Relaxed structures: Mg2CdZnS4

One point defect at a time was put into Mg2CdZnS4: S vacancy (site 4 of 8); Zn vacancy (site 2 of 2); Mg interstitial. The perfect cell has 48 atoms. Its lattice was held, and the atoms relaxed.

Mg2CdZnS4 (P3m1), relaxed in PBEsol:
{"group": "P3m1", "cell": {"a": 3.968, "c": 26.059}, "sites": [["Cd", "1a", 0, 0, 0.255], ["Cd", "1c", "2/3", "1/3", 0.5031], ["Mg", "1a", 0, 0, 0.8721], ["Mg", "1b", "1/3", "2/3", 0.1239], ["Mg", "1b", "1/3", "2/3", 0.7467], ["Mg", "1c", "2/3", "1/3", 0.9981], ["S", "1a", 0, 0, 0.3515], ["S", "1a", 0, 0, 0.7152], ["S", "1a", 0, 0, 0.9659], ["S", "1b", "1/3", "2/3", 0.2175], ["S", "1b", "1/3", "2/3", 0.4662], ["S", "1b", "1/3", "2/3", 0.8403], ["S", "1c", "2/3", "1/3", 0.0919], ["S", "1c", "2/3", "1/3", 0.5997], ["Zn", "1a", 0, 0, 0.6261], ["Zn", "1b", "1/3", "2/3", 0.3774]]}

A neutral S vacancy (site 4 of 8) in Mg2CdZnS4 (P3m1), 48-atom cell, relaxed in PBEsol:
47
Lattice="5.9521 3.4364 0 5.9521 -3.4364 0 0 0 -26.0592" pbc="T T T"
Mg 1.994 -1.094 -26.024
Mg 5.959 -1.071 -26.02
Mg 9.925 -1.093 -26.025
S 2.016 -1.059 -23.567
S 9.908 -1.057 -23.569
S 5.96 -0.981 -23.563
Mg 4.022 -2.203 -22.703
Mg 7.902 -2.201 -22.711
Mg 5.961 1.321 -22.637
S 4.133 -2.229 -20.253
S 7.788 -2.226 -20.265
S 5.958 1.572 -20.175
Cd 3.997 0.171 -19.607
Cd 7.918 0.17 -19.609
Cd 5.963 -3.092 -18.565
S 7.988 -0.056 -17.035
S 3.913 -0.047 -17.033
Zn 7.774 -2.364 -16.498
Zn 4.069 -2.334 -16.474
Zn 5.953 0.534 -16.179
S 1.918 1.007 -14.14
S 9.977 1.009 -14.127
S 5.95 1.027 -13.971
Cd 3.885 2.165 -13.121
Cd 8.007 2.173 -13.115
Cd 5.953 -1.299 -13.009
S 3.957 2.212 -10.578
S 7.944 2.212 -10.574
S 5.951 -1.226 -10.511
Zn 3.956 -0.068 -9.823
Zn 7.947 -0.069 -9.823
Zn 5.95 3.345 -9.837
S 3.967 -0.048 -7.495
S 7.939 -0.048 -7.495
S 5.952 3.378 -7.506
Mg 1.98 1.097 -6.638
Mg 5.953 1.098 -6.631
Mg 9.926 1.097 -6.637
S 3.976 -2.291 -4.183
S 1.984 1.146 -4.183
S 5.956 1.151 -4.178
Mg 5.957 -3.431 -3.292
Mg 3.971 0.004 -3.311
Mg 7.942 0.004 -3.311
S 3.972 0.054 -0.856
S 7.946 0.054 -0.856
S 5.96 -3.375 -0.832

A neutral Zn vacancy (site 2 of 2) in Mg2CdZnS4 (P3m1), 48-atom cell, spin-polarized, relaxed in PBEsol:
{"group": "P31m", "cell": {"a": 6.873, "c": 26.059}, "sites": [["Cd", "1a", 0, 0, 0.745], ["Cd", "2b", "1/3", "2/3", 0.7449], ["Cd", "3c", 0, 0.6656, 0.494], ["Mg", "1a", 0, 0, 0.1283], ["Mg", "2b", "1/3", "2/3", 0.13], ["Mg", "3c", 0, 0.3233, 0.2552], ["Mg", "3c", 0, 0.3332, 0.8767], ["Mg", "3c", 0, 0.6657, 0.0029], ["S", "1a", 0, 0, 0.0341], ["S", "1a", 0, 0, 0.2911], ["S", "1a", 0, 0, 0.6482], ["S", "2b", "1/3", "2/3", 0.0354], ["S", "2b", "1/3", "2/3", 0.2826], ["S", "2b", "1/3", "2/3", 0.648], ["S", "3c", 0, 0.331, 0.5329], ["S", "3c", 0, 0.3312, 0.1607], ["S", "3c", 0, 0.3334, 0.7825], ["S", "3c", 0, 0.6377, 0.3997], ["S", "3c", 0, 0.6664, 0.9086], ["Zn", "2b", "1/3", "2/3", 0.3707], ["Zn", "3c", 0, 0.3332, 0.6218]]}

A neutral Mg interstitial in Mg2CdZnS4 (P3m1), 48-atom cell, relaxed in PBEsol:
49
Lattice="5.9521 3.4364 0 5.9521 -3.4364 0 0 0 -26.0592" pbc="T T T"
Mg 4.143 2.353 -26.051
Mg 6.107 -1.01 -26.032
S 2.119 -1.063 -23.973
S 4.271 2.287 -23.562
S 6.139 -0.969 -23.55
Mg 4.069 -2.14 -23.051
Mg 2.094 1.097 -22.98
Mg 6.654 1.196 -22.397
Mg 9.874 -1.062 -21.091
S 8.92 1.048 -20.879
S 2.297 0.792 -20.528
S 5.883 1.718 -20.093
Cd 4.323 -0.476 -19.367
Cd 7.319 -0.368 -19.264
Cd 5.888 -2.767 -19.164
S 3.904 -0.04 -16.845
S 7.908 -0.049 -16.834
S 5.924 3.387 -16.718
Zn 5.898 1.073 -16.166
Zn 1.952 1.104 -16.114
Zn 9.901 1.133 -16.136
S 1.974 1.127 -13.801
S 5.93 1.106 -13.84
S 9.88 1.12 -13.82
Cd 5.922 -1.177 -12.886
Cd 3.967 2.267 -12.878
Cd 7.898 2.266 -12.881
S 2.007 -1.138 -10.36
S 5.975 -1.139 -10.365
S 3.996 2.3 -10.36
Zn 0.027 0.01 -9.691
Zn 3.996 0.01 -9.696
Zn 7.961 0.008 -9.699
S 0.049 0.027 -7.365
S 4.024 0.03 -7.367
S 7.985 0.022 -7.371
Mg 4.016 -2.261 -6.582
Mg 2.038 1.169 -6.577
Mg 6.011 1.175 -6.571
S 4.044 -2.223 -4.142
S 2.08 1.182 -4.136
S 6.073 1.218 -4.127
Mg 6.022 -3.355 -3.333
Mg 8.04 0.028 -3.332
Mg 4.093 0.072 -3.346
S 6.038 -3.287 -0.886
S 8.106 0.028 -0.885
S 4.146 0.101 -0.902
Mg 2.101 -1.056 -0.296
